Crystal record: Sc6MgCdC2 (Fm-3m)

Sc6MgCdC2 was modelled from Sc3CdC (Pm-3m; itself made from Sc3AlC by substitution) by replacing 50% of the Cd by Mg in an ordered pattern.

The geometry is from PBEsol (VASP, 520 eV cutoff) under symmetry constraints. Single-point runs followed with SCAN (VASP). Values from the machine-learned potential SevenNet-l3i5 follow a separate relaxation.

Computing times, on virtual CPUs of a shared server
Method | k-points | One run
PBEsol (VASP) | 6×6×6 | 2.5 min on 1 CPU
SCAN (VASP) | 6×6×6 | 3.8 min on 2 CPUs
SevenNet-l3i5 | n/a | under 1 s on 1 CPU
One run is the wall time to compute the 10-atom cell from scratch, at fixed geometry with those k-points, plus any analysis of its bands, orbitals and charges, which differs between methods.

The density of states is a broadened average over interpolated bands, and can be 20% or more from the value at the Fermi level itself. The orbitals' densities at the program's own Fermi level add up to more than the PBEsol density of states. Two such values in three are over 10% too low, and some by half. The formation energy's elemental references include diamond-cubic C.

data_Sc6MgCdC2
_symmetry_space_group_name_H-M 'Fm-3m'
_symmetry_Int_Tables_number 225
_cell_length_a 9.091
_cell_length_b 9.091
_cell_length_c 9.091
_cell_angle_alpha 90
_cell_angle_beta 90
_cell_angle_gamma 90
loop_
_atom_site_label
_atom_site_fract_x
_atom_site_fract_y
_atom_site_fract_z
C1 0.25 0.25 0.25
Sc1 0 0.25 0.25
Mg1 0 0 0
Cd1 0 0 0.5

Property | PBEsol | SevenNet-l3i5 | SCAN
Formation energy (eV/atom) | −0.409 | −0.527 | n/a
Volume per atom (Å³) | 18.78 | 19.18 | n/a
Bulk modulus (GPa) | 94 | 91 | n/a
Density of states within 0.4 eV of E_F (states/eV per atom) | 0.96 | n/a | 0.83
Shear modulus (GPa) | 48 | 44 | n/a

It has no band gap in PBEsol, and the states at the Fermi level are mainly Sc d.

At 0 K, PBEsol finds no imaginary vibration at the zone centre. Its PBEsol energy of mixing from Sc3CdC and Sc3MgC in the Pm-3m structure is +6 meV/atom.